Crystal record: Li5V8O16 (P-1)

The starting structure is that of Na5Ni8O16 (P-1), with Ni replaced by V, and Na replaced by Li.

VASP relaxed the atoms and the lattice in PBE+U, with PBE PAW potentials (Li_sv, O, V_pv), a 520 eV cutoff, Gaussian smearing of 0.05 eV, U = 3.25 eV on V d and 4×4×3 k-points along the computed cell's own vectors. r2SCAN was run once at that geometry, with no U, from the same starting spins. The spins are collinear and spin–orbit coupling is left out, so no moment has an orbital part. An atom's moment is the part within a sphere round it, so the atoms' moments needn't add up to the cell's. In a test, such moments on V to Ni lay typically 0.2 to 0.4 μB from measured ordered moments. In a test, a search of spin orders like the one below ended with antiparallel spins for three in four known antiferromagnets, and with parallel ones for seven in eight ferromagnets.

Computing times, on virtual CPUs of a shared Intel Xeon server
Method | k-points | Work | Runs | Total CPU time
PBE+U (VASP) | 4×4×3 | 1 cell of 29 atoms, relaxed | 14 | 28 h
r2SCAN (VASP) | 4×4×3 | 1 cell of 29 atoms, fixed geometry | 1 | 2.5 h
A total includes any relaxation, mostly from another method's geometry, and further runs for band edges, spin states, other properties or references, whose cells and meshes can differ.

The PBE+U formation energy is against the pure elements, each relaxed by the same method but with no U on V. It includes the fitted corrections of Wang et al. (2021) that the Materials Project uses: −0.687 eV for each O and −1.700 eV for each V. In a test on known compounds, such values lay typically 0.05 eV per atom from measured enthalpies, and over 0.18 in one case of ten. It doesn't show whether the crystal is stable against other compounds.

The crystal is triclinic (P-1). Its 29-atom cell in POSCAR format:
Li5V8O16
1.0
5.9667 0.1135 -0.0167
1.4765 6.5828 -0.482
1.7283 0.3535 7.7377
Li O V
5 16 8
Direct
0.7319 0.256 0.7383
0.5 0.5 0.5
0.2681 0.744 0.2617
0.5 0 0
0 0 0
0.8068 0.9219 0.8015
0.6593 0.5707 0.7036
0.5782 0.1667 0.548
0.3106 0.9126 0.8081
0.8153 0.4012 0.302
0.4218 0.8333 0.452
0.6894 0.0874 0.1919
0.1847 0.5988 0.698
0.5604 0.6672 0.043
0.0612 0.1672 0.5552
0.3407 0.4293 0.2964
0.1932 0.0781 0.1985
0.4396 0.3328 0.957
0.9388 0.8328 0.4448
0.0823 0.6675 0.0411
0.9177 0.3325 0.9589
0.6209 0.8697 0.6212
0.369 0.6265 0.8734
0.1152 0.8888 0.6231
0.631 0.3735 0.1266
0.3791 0.1303 0.3788
0.8766 0.62 0.8657
0.1234 0.38 0.1343
0.8848 0.1112 0.3769

Spin moments in μB, in the same order of atoms:
PBE+U: 0.00 0.00 0.00 0.00 0.00 0.00 0.03 0.00 −0.01 −0.02 0.00 −0.01 −0.02 0.00 −0.04 0.03 0.00 0.00 −0.04 0.03 0.03 −1.83 −0.98 1.43 −0.98 −1.83 1.85 1.85 1.43
r2SCAN: 0.00 0.00 0.00 0.00 0.00 0.00 0.04 0.00 −0.01 −0.03 0.00 −0.01 −0.03 −0.01 −0.03 0.04 0.00 −0.01 −0.03 0.04 0.04 −1.68 −0.96 1.36 −0.96 −1.68 1.74 1.74 1.36

Property | Method and value
Net spin moment of the 29-atom cell | PBE+U gives 1.00 μB, r2SCAN gives 1.00 μB
Formation energy | PBE+U gives −2.463 eV/atom
Volume | PBE+U gives 10.47 Å³ per atom

In PBE+U the state given has antiparallel spins that don't cancel, and a gap at the computed k-points. Its spins started with sizes of 3 μB on V. The crystal was first relaxed from a start with parallel spins, and two other patterns of signs were then tried at that geometry. The lower lay 2 meV per atom of V below the first state, so it was relaxed in its turn and is the one given. The first had parallel spins, with a net moment of 13.00 μB for this cell. So small a difference leaves the true order open. The relaxation kept the symmetry of the atoms and their starting spins. Any distortions of under 0.02 Å were then averaged out.